Relaxed structures: BaO

The crystal structure of BaO was changed from P63/mmc to P63/m, zinc blende or rocksalt. The composition was held, and the atoms and the lattice relaxed within each structure's symmetry.

BaO (P63/mmc), relaxed in r2SCAN-L (VASP):
{"group": "P6_3/mmc", "cell": {"a": 3.781, "c": 6.608}, "sites": [["Ba", "2c", "1/3", "2/3", 0.25], ["O", "2a", 0, 0, 0]]}

BaO (P63/m), relaxed in LDA (Quantum ESPRESSO):
{"group": "P6_3/m", "cell": {"a": 9.875, "c": 4.339}, "sites": [["Ba", "6h", 0.0796, 0.676, 0.75], ["O", "6h", 0.074, 0.4181, 0.75]]}

BaO (F-43m), relaxed in LDA (Quantum ESPRESSO):
{"group": "F-43m", "cell": {"a": 5.834}, "sites": [["Ba", "4a", 0, 0, 0], ["O", "4d", 0.25, 0.25, 0.75]]}

BaO (F-43m), relaxed in r2SCAN-L (VASP):
{"group": "F-43m", "cell": {"a": 5.914}, "sites": [["Ba", "4a", 0, 0, 0], ["O", "4d", 0.25, 0.25, 0.75]]}
